Relaxed structures: Ti2MnPt2CuAl2

In Ti2MnPt2CuAl2, every Al atom was replaced by Mg, Ga, In or Sn. Each began in the structure of Ti2MnPt2CuAl2, and the atoms and the lattice relaxed within its symmetry.

Ti2MnPt2CuAl2 (P-4m2), relaxed in rev-vdW-DF2 (VASP):
{"group": "P-4m2", "cell": {"a": 4.282, "c": 6.116}, "sites": [["Al", "2g", 0, 0.5, 0.7487], ["Cu", "1c", 0.5, 0.5, 0.5], ["Mn", "1a", 0, 0, 0], ["Pt", "1b", 0.5, 0.5, 0], ["Pt", "1d", 0, 0, 0.5], ["Ti", "2g", 0, 0.5, 0.245]]}

Ti2MnPt2CuAl2 (P-4m2), relaxed in MS1 (VASP):
{"group": "P-4m2", "cell": {"a": 4.282, "c": 6.071}, "sites": [["Al", "2g", 0, 0.5, 0.7491], ["Cu", "1c", 0.5, 0.5, 0.5], ["Mn", "1a", 0, 0, 0], ["Pt", "1b", 0.5, 0.5, 0], ["Pt", "1d", 0, 0, 0.5], ["Ti", "2g", 0, 0.5, 0.2481]]}

Ti2MnPt2CuAl2 (P-4m2), relaxed in HSE06 (our DFT code):
{"group": "P-4m2", "cell": {"a": 4.277, "c": 6.089}, "sites": [["Al", "2g", 0, 0.5, 0.7503], ["Cu", "1c", 0.5, 0.5, 0.5], ["Mn", "1a", 0, 0, 0], ["Pt", "1b", 0.5, 0.5, 0], ["Pt", "1d", 0, 0, 0.5], ["Ti", "2g", 0, 0.5, 0.246]]}

Ti2MnPt2CuAl2 (P-4m2), relaxed in HSEsol (our DFT code):
{"group": "P-4m2", "cell": {"a": 4.245, "c": 6.042}, "sites": [["Al", "2g", 0, 0.5, 0.7501], ["Cu", "1c", 0.5, 0.5, 0.5], ["Mn", "1a", 0, 0, 0], ["Pt", "1b", 0.5, 0.5, 0], ["Pt", "1d", 0, 0, 0.5], ["Ti", "2g", 0, 0.5, 0.246]]}

Ti2MnPt2CuMg2 (P-4m2), relaxed in r2SCAN (our DFT code):
{"group": "P-4m2", "cell": {"a": 4.331, "c": 6.237}, "sites": [["Cu", "1c", 0.5, 0.5, 0.5], ["Mg", "2g", 0, 0.5, 0.7461], ["Mn", "1a", 0, 0, 0], ["Pt", "1b", 0.5, 0.5, 0], ["Pt", "1d", 0, 0, 0.5], ["Ti", "2g", 0, 0.5, 0.2345]]}

Ti2MnPt2CuMg2 (P-4m2), relaxed in HSE06 (our DFT code):
{"group": "P-4m2", "cell": {"a": 4.333, "c": 6.24}, "sites": [["Cu", "1c", 0.5, 0.5, 0.5], ["Mg", "2g", 0, 0.5, 0.7479], ["Mn", "1a", 0, 0, 0], ["Pt", "1b", 0.5, 0.5, 0], ["Pt", "1d", 0, 0, 0.5], ["Ti", "2g", 0, 0.5, 0.2318]]}

Ti2MnPt2CuMg2 (P-4m2), relaxed in HSEsol (our DFT code):
{"group": "P-4m2", "cell": {"a": 4.296, "c": 6.183}, "sites": [["Cu", "1c", 0.5, 0.5, 0.5], ["Mg", "2g", 0, 0.5, 0.7477], ["Mn", "1a", 0, 0, 0], ["Pt", "1b", 0.5, 0.5, 0], ["Pt", "1d", 0, 0, 0.5], ["Ti", "2g", 0, 0.5, 0.2322]]}

Ti2MnPt2CuIn2 (P-4m2), spin-polarized, relaxed in r2SCAN (our DFT code) (doubtful):
{"group": "P-4m2", "cell": {"a": 4.434, "c": 6.579}, "sites": [["Cu", "1c", 0.5, 0.5, 0.5], ["In", "2g", 0, 0.5, 0.7449], ["Mn", "1a", 0, 0, 0], ["Pt", "1b", 0.5, 0.5, 0], ["Pt", "1d", 0, 0, 0.5], ["Ti", "2g", 0, 0.5, 0.259]]}

Ti2MnPt2CuIn2 (P-4m2), spin-polarized, relaxed in HSE06 (our DFT code) (doubtful):
{"group": "P-4m2", "cell": {"a": 4.476, "c": 6.54}, "sites": [["Cu", "1c", 0.5, 0.5, 0.5], ["In", "2g", 0, 0.5, 0.7431], ["Mn", "1a", 0, 0, 0], ["Pt", "1b", 0.5, 0.5, 0], ["Pt", "1d", 0, 0, 0.5], ["Ti", "2g", 0, 0.5, 0.2526]]}

Ti2MnPt2CuSn2 (P-4m2), spin-polarized, relaxed in rev-vdW-DF2 (VASP):
{"group": "P-4m2", "cell": {"a": 4.099, "c": 7.566}, "sites": [["Cu", "1c", 0.5, 0.5, 0.5], ["Mn", "1a", 0, 0, 0], ["Pt", "1b", 0.5, 0.5, 0], ["Pt", "1d", 0, 0, 0.5], ["Sn", "2g", 0, 0.5, 0.7494], ["Ti", "2g", 0, 0.5, 0.247]]}

Ti2MnPt2CuSn2 (P-4m2), spin-polarized, relaxed in r2SCAN (our DFT code) (doubtful):
{"group": "P-4m2", "cell": {"a": 4.134, "c": 7.593}, "sites": [["Cu", "1c", 0.5, 0.5, 0.5], ["Mn", "1a", 0, 0, 0], ["Pt", "1b", 0.5, 0.5, 0], ["Pt", "1d", 0, 0, 0.5], ["Sn", "2g", 0, 0.5, 0.7474], ["Ti", "2g", 0, 0.5, 0.2568]]}

Ti2MnPt2CuIn2 (P-4m2), held on the lattice of Ti2MnPt2CuAl2, relaxed in PBEsol (our DFT code):
{"group": "P-4m2", "cell": {"a": 4.257, "c": 6.08}, "sites": [["Cu", "1c", 0.5, 0.5, 0.5], ["In", "2g", 0, 0.5, 0.7458], ["Mn", "1a", 0, 0, 0], ["Pt", "1b", 0.5, 0.5, 0], ["Pt", "1d", 0, 0, 0.5], ["Ti", "2g", 0, 0.5, 0.2428]]}

Ti2MnPt2CuIn2 (P-4m2), held on the lattice of Ti2MnPt2CuAl2, relaxed in r2SCAN (our DFT code):
{"group": "P-4m2", "cell": {"a": 4.279, "c": 6.098}, "sites": [["Cu", "1c", 0.5, 0.5, 0.5], ["In", "2g", 0, 0.5, 0.7459], ["Mn", "1a", 0, 0, 0], ["Pt", "1b", 0.5, 0.5, 0], ["Pt", "1d", 0, 0, 0.5], ["Ti", "2g", 0, 0.5, 0.2441]]}

Ti2MnPt2CuIn2 (P-4m2), held on the lattice of Ti2MnPt2CuAl2, relaxed in HSE06 (our DFT code):
{"group": "P-4m2", "cell": {"a": 4.278, "c": 6.085}, "sites": [["Cu", "1c", 0.5, 0.5, 0.5], ["In", "2g", 0, 0.5, 0.7462], ["Mn", "1a", 0, 0, 0], ["Pt", "1b", 0.5, 0.5, 0], ["Pt", "1d", 0, 0, 0.5], ["Ti", "2g", 0, 0.5, 0.2437]]}

Ti2MnPt2CuIn2 (P-4m2), held on the lattice of Ti2MnPt2CuAl2, relaxed in HSEsol (our DFT code):
{"group": "P-4m2", "cell": {"a": 4.246, "c": 6.039}, "sites": [["Cu", "1c", 0.5, 0.5, 0.5], ["In", "2g", 0, 0.5, 0.7461], ["Mn", "1a", 0, 0, 0], ["Pt", "1b", 0.5, 0.5, 0], ["Pt", "1d", 0, 0, 0.5], ["Ti", "2g", 0, 0.5, 0.2436]]}
